Relaxed structures: Sc2PBi

In Sc2PBi, one Sc atom in 14 was replaced by Zr, La or Hf. All runs used one cell of 28 atoms, in which the atoms and the lattice relaxed.

Sc2PBi (R-3m), relaxed in HSE06:
{"group": "R-3m", "cell": {"a": 3.928, "c": 20.12}, "sites": [["Bi", "3a", 0, 0, 0], ["P", "3b", 0, 0, 0.5], ["Sc", "6c", 0, 0, 0.238]]}

Zr substituting for Sc in Sc2PBi (R-3m), 1 in 14, relaxed in r2SCAN:
{"group": "R3", "cell": {"a": 10.391, "c": 20.23}, "sites": [["Bi", "3a", 0, 0, 0.9999], ["Bi", "9b", 0.047, 0.8084, 0.6666], ["Bi", "9b", 0.142, 0.4275, 0], ["P", "3a", 0, 0, 0.5], ["P", "9b", 0.0476, 0.8106, 0.167], ["P", "9b", 0.1433, 0.4285, 0.4998], ["Sc", "3a", 0, 0, 0.7623], ["Sc", "9b", 0.0472, 0.8092, 0.4297], ["Sc", "9b", 0.0481, 0.8102, 0.9039], ["Sc", "9b", 0.1424, 0.4281, 0.7625], ["Sc", "9b", 0.1426, 0.429, 0.2376], ["Zr", "3a", 0, 0, 0.2365]]}

Zr substituting for Sc in Sc2PBi (R-3m), 1 in 14, relaxed in PBEsol:
{"group": "R3", "cell": {"a": 10.049, "c": 20.827}, "sites": [["Bi", "3a", 0, 0, 0], ["Bi", "9b", 0.0474, 0.2377, 0.6669], ["Bi", "9b", 0.1418, 0.7135, 0.9999], ["P", "3a", 0, 0, 0.4996], ["P", "9b", 0.048, 0.238, 0.1666], ["P", "9b", 0.1423, 0.7144, 0.5003], ["Sc", "3a", 0, 0, 0.2342], ["Sc", "9b", 0.0471, 0.2378, 0.9006], ["Sc", "9b", 0.048, 0.2386, 0.4324], ["Sc", "9b", 0.1423, 0.7134, 0.2336], ["Sc", "9b", 0.1433, 0.7154, 0.7659], ["Zr", "3a", 0, 0, 0.768]]}

Zr substituting for Sc in Sc2PBi (R-3m), 1 in 14, relaxed in r2SCAN+SOC:
{"group": "R3", "cell": {"a": 10.386, "c": 20.189}, "sites": [["Bi", "3a", 0, 0, 0.0001], ["Bi", "9b", 0.0476, 0.239, 0.6666], ["Bi", "9b", 0.1417, 0.7135, 0], ["P", "3a", 0, 0, 0.5], ["P", "9b", 0.0482, 0.2382, 0.1668], ["P", "9b", 0.1438, 0.7143, 0.4997], ["Sc", "3a", 0, 0, 0.2376], ["Sc", "9b", 0.047, 0.2378, 0.4293], ["Sc", "9b", 0.0477, 0.2385, 0.9039], ["Sc", "9b", 0.1423, 0.7136, 0.2368], ["Sc", "9b", 0.1436, 0.7149, 0.7629], ["Zr", "3a", 0, 0, 0.7638]]}

Zr substituting for Sc in Sc2PBi (R-3m), 1 in 14, relaxed in HSE06:
{"group": "R3", "cell": {"a": 10.367, "c": 20.128}, "sites": [["Bi", "3a", 0, 0, 0.0001], ["Bi", "9b", 0.0483, 0.2394, 0.6667], ["Bi", "9b", 0.1412, 0.7135, 0], ["P", "3a", 0, 0, 0.5], ["P", "9b", 0.0482, 0.2382, 0.1669], ["P", "9b", 0.1441, 0.7144, 0.4997], ["Sc", "3a", 0, 0, 0.2383], ["Sc", "9b", 0.0468, 0.2376, 0.4287], ["Sc", "9b", 0.0477, 0.2386, 0.9044], ["Sc", "9b", 0.1426, 0.7138, 0.2373], ["Sc", "9b", 0.1435, 0.7149, 0.7626], ["Zr", "3a", 0, 0, 0.7628]]}

La substituting for Sc in Sc2PBi (R-3m), 1 in 14, relaxed in r2SCAN:
{"group": "R3", "cell": {"a": 10.484, "c": 20.497}, "sites": [["Bi", "3a", 0, 0, 0.0004], ["Bi", "9b", 0.0463, 0.8097, 0.666], ["Bi", "9b", 0.1279, 0.4073, 0.0039], ["La", "3a", 0, 0, 0.245], ["P", "3a", 0, 0, 0.4985], ["P", "9b", 0.0524, 0.8013, 0.1644], ["P", "9b", 0.1425, 0.4302, 0.4995], ["Sc", "3a", 0, 0, 0.7623], ["Sc", "9b", 0.0427, 0.8081, 0.9028], ["Sc", "9b", 0.0519, 0.8151, 0.4269], ["Sc", "9b", 0.1443, 0.4324, 0.236], ["Sc", "9b", 0.1493, 0.4275, 0.7648]]}

La substituting for Sc in Sc2PBi (R-3m), 1 in 14, relaxed in PBEsol:
{"group": "R3", "cell": {"a": 10.097, "c": 21.219}, "sites": [["Bi", "3a", 0, 0, 0.0002], ["Bi", "9b", 0.046, 0.8051, 0.6654], ["Bi", "9b", 0.1152, 0.3945, 0.0041], ["La", "3a", 0, 0, 0.248], ["P", "3a", 0, 0, 0.4973], ["P", "9b", 0.0541, 0.8045, 0.1661], ["P", "9b", 0.144, 0.4294, 0.4981], ["Sc", "3a", 0, 0, 0.7644], ["Sc", "9b", 0.0449, 0.8096, 0.8975], ["Sc", "9b", 0.0486, 0.814, 0.43], ["Sc", "9b", 0.143, 0.4352, 0.2314], ["Sc", "9b", 0.1513, 0.4303, 0.7709]]}

La substituting for Sc in Sc2PBi (R-3m), 1 in 14, relaxed in r2SCAN+SOC:
{"group": "R3", "cell": {"a": 10.48, "c": 20.453}, "sites": [["Bi", "3a", 0, 0, 0.0003], ["Bi", "9b", 0.0462, 0.8096, 0.6661], ["Bi", "9b", 0.1282, 0.4077, 0.004], ["La", "3a", 0, 0, 0.2448], ["P", "3a", 0, 0, 0.4986], ["P", "9b", 0.0524, 0.8014, 0.1643], ["P", "9b", 0.1424, 0.4302, 0.4996], ["Sc", "3a", 0, 0, 0.7625], ["Sc", "9b", 0.0429, 0.8081, 0.9026], ["Sc", "9b", 0.0521, 0.8152, 0.4273], ["Sc", "9b", 0.1442, 0.4323, 0.2358], ["Sc", "9b", 0.1493, 0.4275, 0.765]]}

La substituting for Sc in Sc2PBi (R-3m), 1 in 14, relaxed in HSE06:
{"group": "R3", "cell": {"a": 10.486, "c": 20.338}, "sites": [["Bi", "3a", 0, 0, 0.0004], ["Bi", "9b", 0.0465, 0.8099, 0.6661], ["Bi", "9b", 0.1285, 0.4079, 0.0039], ["La", "3a", 0, 0, 0.2451], ["P", "3a", 0, 0, 0.4986], ["P", "9b", 0.0525, 0.8011, 0.1644], ["P", "9b", 0.1424, 0.4303, 0.4996], ["Sc", "3a", 0, 0, 0.7617], ["Sc", "9b", 0.0426, 0.808, 0.9036], ["Sc", "9b", 0.0522, 0.8152, 0.4263], ["Sc", "9b", 0.1443, 0.432, 0.2367], ["Sc", "9b", 0.1497, 0.4274, 0.7642]]}

Hf substituting for Sc in Sc2PBi (R-3m), 1 in 14, relaxed in r2SCAN:
{"group": "R3", "cell": {"a": 10.386, "c": 20.204}, "sites": [["Bi", "3a", 0, 0, 0.0001], ["Bi", "9b", 0.0472, 0.2363, 0.667], ["Bi", "9b", 0.1414, 0.7132, 0], ["Hf", "3a", 0, 0, 0.765], ["P", "3a", 0, 0, 0.4997], ["P", "9b", 0.0483, 0.2383, 0.1668], ["P", "9b", 0.1454, 0.7137, 0.4994], ["Sc", "3a", 0, 0, 0.2377], ["Sc", "9b", 0.0464, 0.2376, 0.4289], ["Sc", "9b", 0.0473, 0.2391, 0.9048], ["Sc", "9b", 0.1419, 0.7136, 0.2365], ["Sc", "9b", 0.144, 0.7151, 0.7625]]}

Hf substituting for Sc in Sc2PBi (R-3m), 1 in 14, relaxed in PBEsol:
{"group": "R3", "cell": {"a": 10.052, "c": 20.775}, "sites": [["Bi", "3a", 0, 0, 0], ["Bi", "9b", 0.0464, 0.8081, 0.6668], ["Bi", "9b", 0.1457, 0.4323, 0.9995], ["Hf", "3a", 0, 0, 0.2308], ["P", "3a", 0, 0, 0.5007], ["P", "9b", 0.0473, 0.8102, 0.1667], ["P", "9b", 0.1433, 0.4287, 0.5001], ["Sc", "3a", 0, 0, 0.7657], ["Sc", "9b", 0.0466, 0.8084, 0.4335], ["Sc", "9b", 0.0486, 0.8102, 0.901], ["Sc", "9b", 0.1418, 0.4282, 0.7654], ["Sc", "9b", 0.1422, 0.428, 0.2346]]}

Hf substituting for Sc in Sc2PBi (R-3m), 1 in 14, relaxed in r2SCAN+SOC:
{"group": "R3", "cell": {"a": 10.381, "c": 20.16}, "sites": [["Bi", "3a", 0, 0, 0.9999], ["Bi", "9b", 0.0465, 0.808, 0.6667], ["Bi", "9b", 0.1442, 0.4306, 0.9997], ["Hf", "3a", 0, 0, 0.2348], ["P", "3a", 0, 0, 0.5003], ["P", "9b", 0.0471, 0.812, 0.1673], ["P", "9b", 0.1434, 0.4284, 0.4999], ["Sc", "3a", 0, 0, 0.7624], ["Sc", "9b", 0.0467, 0.8083, 0.4304], ["Sc", "9b", 0.0485, 0.8107, 0.904], ["Sc", "9b", 0.1416, 0.4276, 0.7621], ["Sc", "9b", 0.1422, 0.4289, 0.2376]]}

Hf substituting for Sc in Sc2PBi (R-3m), 1 in 14, relaxed in HSE06:
{"group": "R3", "cell": {"a": 10.372, "c": 20.107}, "sites": [["Bi", "3a", 0, 0, 0], ["Bi", "9b", 0.047, 0.8084, 0.6667], ["Bi", "9b", 0.1433, 0.4296, 0.9997], ["Hf", "3a", 0, 0, 0.236], ["P", "3a", 0, 0, 0.5001], ["P", "9b", 0.0471, 0.8118, 0.1672], ["P", "9b", 0.1434, 0.4283, 0.4999], ["Sc", "3a", 0, 0, 0.7619], ["Sc", "9b", 0.0469, 0.8087, 0.4296], ["Sc", "9b", 0.0485, 0.8107, 0.9044], ["Sc", "9b", 0.1416, 0.4277, 0.7617], ["Sc", "9b", 0.1424, 0.4291, 0.2381]]}
